Relaxed structures: MoPd5Ag2

In MoPd5Ag2, a fraction x of the Ag atoms was replaced by Cu. Every composition used one cell of 16 atoms with 4 of these sites, and the atoms and the lattice relaxed.

MoPd5Ag2 (I4/mmm), relaxed in r2SCAN:
{"group": "I4/mmm", "cell": {"a": 3.96, "c": 15.773}, "sites": [["Ag", "4e", 0, 0, 0.2525], ["Mo", "2a", 0, 0, 0], ["Pd", "2b", 0, 0, 0.5], ["Pd", "8g", 0, 0.5, 0.1175]]}

MoPd5Ag2 (started in I4/mmm), relaxed in PBEsol (doubtful: it relaxed to a cell whose proportions differ from the given one's by over 8%):
{"group": "Fmmm", "cell": {"a": 5.557, "b": 5.559, "c": 15.61}, "sites": [["Ag", "8i", 0, 0, 0.2522], ["Mo", "4a", 0, 0, 0], ["Pd", "4b", 0, 0, 0.5], ["Pd", "16j", 0.25, 0.25, 0.1181]]}

Mo2Pd10CuAg3 (Amm2), relaxed in PBEsol (doubtful: it relaxed to a cell whose proportions differ from the given one's by over 8%):
{"group": "Amm2", "cell": {"a": 5.536, "b": 5.535, "c": 15.431}, "sites": [["Ag", "2a", 0, 0, 0.7482], ["Ag", "2b", 0.5, 0, 0.2481], ["Ag", "2b", 0.5, 0, 0.7516], ["Cu", "2a", 0, 0, 0.254], ["Mo", "2a", 0, 0, 0.9986], ["Mo", "2b", 0.5, 0, 0.5012], ["Pd", "2a", 0, 0, 0.5005], ["Pd", "2b", 0.5, 0, 0.9993], ["Pd", "8f", 0.2474, 0.2468, 0.1202], ["Pd", "8f", 0.2479, 0.2471, 0.3795]]}

MoPd5CuAg (Fmm2), relaxed in r2SCAN:
{"group": "Fmm2", "cell": {"a": 5.545, "b": 5.547, "c": 15.395}, "sites": [["Ag", "4a", 0, 0, 0.2518], ["Cu", "4a", 0, 0, 0.7462], ["Mo", "4a", 0, 0, 0.0002], ["Pd", "4a", 0, 0, 0.5003], ["Pd", "8b", 0.25, 0.25, 0.1228], ["Pd", "8b", 0.25, 0.25, 0.3779]]}

MoPd5CuAg (Fmm2), relaxed in PBEsol (doubtful: it relaxed to a cell whose proportions differ from the given one's by over 8%):
{"group": "Fmm2", "cell": {"a": 5.507, "b": 5.509, "c": 15.267}, "sites": [["Ag", "4a", 0, 0, 0.7484], ["Cu", "4a", 0, 0, 0.2532], ["Mo", "4a", 0, 0, 0.9998], ["Pd", "4a", 0, 0, 0.4998], ["Pd", "8b", 0.25, 0.25, 0.1224], ["Pd", "8b", 0.25, 0.25, 0.3771]]}

Mo2Pd10Cu3Ag (Amm2), relaxed in PBEsol (doubtful: it relaxed to a cell whose proportions differ from the given one's by over 8%):
{"group": "Amm2", "cell": {"a": 5.507, "b": 5.507, "c": 14.926}, "sites": [["Ag", "2b", 0.5, 0, 0.751], ["Cu", "2a", 0, 0, 0.2524], ["Cu", "2a", 0, 0, 0.7477], ["Cu", "2b", 0.5, 0, 0.2476], ["Mo", "2a", 0, 0, 0.9987], ["Mo", "2b", 0.5, 0, 0.5014], ["Pd", "2a", 0, 0, 0.5009], ["Pd", "2b", 0.5, 0, 0.9993], ["Pd", "8f", 0.2466, 0.246, 0.126], ["Pd", "8f", 0.2471, 0.2462, 0.3742]]}

MoPd5Cu2 (Fmmm), relaxed in r2SCAN:
{"group": "Fmmm", "cell": {"a": 5.532, "b": 5.536, "c": 14.685}, "sites": [["Cu", "8i", 0, 0, 0.2519], ["Mo", "4a", 0, 0, 0], ["Pd", "4b", 0, 0, 0.5], ["Pd", "16j", 0.25, 0.25, 0.1297]]}

MoPd5Cu2 (Fmmm), relaxed in PBEsol (doubtful: it relaxed to a cell whose proportions differ from the given one's by over 8%):
{"group": "Fmmm", "cell": {"a": 5.498, "b": 5.5, "c": 14.597}, "sites": [["Cu", "8i", 0, 0, 0.2518], ["Mo", "4a", 0, 0, 0], ["Pd", "4b", 0, 0, 0.5], ["Pd", "16j", 0.25, 0.25, 0.1294]]}
